Relaxed structures: Ag2InGaTe4

Biaxial strain was applied to Ag2InGaTe4 in the (001) plane. Positive strain is tensile. Indices refer to the conventional cell of the ordered crystal (Ama2). The atoms and the rest of the lattice relaxed, so that the only stress is the imposed one.

Ag2InGaTe4 (Ama2), -2% biaxial strain in the (001) plane, relaxed in PBE (VASP):
{"group": "Ama2", "cell": {"a": 8.962, "b": 8.935, "c": 13.261}, "sites": [["Ag", "4a", 0, 0, 0.504], ["Ag", "4b", 0.25, 0.2461, 0.7528], ["Ga", "4a", 0, 0, 0.9928], ["In", "4b", 0.25, 0.2753, 0.2497], ["Te", "4b", 0.25, 0.0005, 0.1197], ["Te", "4b", 0.25, 0.0133, 0.6197], ["Te", "8c", 0.0029, 0.2499, 0.8807]]}

Ag2InGaTe4 (Ama2), -1% biaxial strain in the (001) plane, relaxed in PBE (VASP):
{"group": "Ama2", "cell": {"a": 9.054, "b": 9.026, "c": 13.088}, "sites": [["Ag", "4a", 0, 0, 0.5035], ["Ag", "4b", 0.25, 0.2452, 0.7527], ["Ga", "4a", 0, 0, 0.9933], ["In", "4b", 0.25, 0.2759, 0.2496], ["Te", "4b", 0.25, 0.0009, 0.1208], ["Te", "4b", 0.25, 0.0129, 0.6187], ["Te", "8c", 0.0026, 0.2487, 0.8807]]}

Ag2InGaTe4 (Ama2), +1% biaxial strain in the (001) plane, relaxed in PBE (VASP):
{"group": "Ama2", "cell": {"a": 9.237, "b": 9.208, "c": 12.739}, "sites": [["Ag", "4a", 0, 0, 0.5034], ["Ag", "4b", 0.25, 0.2441, 0.7525], ["Ga", "4a", 0, 0, 0.9938], ["In", "4b", 0.25, 0.2761, 0.2493], ["Te", "4b", 0.25, 0.0014, 0.1226], ["Te", "4b", 0.25, 0.0119, 0.6169], ["Te", "8c", 0.0021, 0.2469, 0.8808]]}

Ag2InGaTe4 (Ama2), +2% biaxial strain in the (001) plane, relaxed in PBE (VASP):
{"group": "Ama2", "cell": {"a": 9.328, "b": 9.299, "c": 12.561}, "sites": [["Ag", "4a", 0, 0, 0.5036], ["Ag", "4b", 0.25, 0.2436, 0.7524], ["Ga", "4a", 0, 0, 0.994], ["In", "4b", 0.25, 0.2759, 0.2491], ["Te", "4b", 0.25, 0.0017, 0.1233], ["Te", "4b", 0.25, 0.0113, 0.6161], ["Te", "8c", 0.0018, 0.2461, 0.8808]]}

Ag2InGaTe4 (Ama2), +2% biaxial strain in the (001) plane, other dimensions held, relaxed in PBE (VASP):
{"group": "Ama2", "cell": {"a": 9.328, "b": 9.299, "c": 12.915}, "sites": [["Ag", "4a", 0, 0, 0.5043], ["Ag", "4b", 0.25, 0.2411, 0.7528], ["Ga", "4a", 0, 0, 0.9931], ["In", "4b", 0.25, 0.2753, 0.2493], ["Te", "4b", 0.25, 0.0009, 0.1217], ["Te", "4b", 0.25, 0.0101, 0.6174], ["Te", "8c", 0.0016, 0.2467, 0.8807]]}
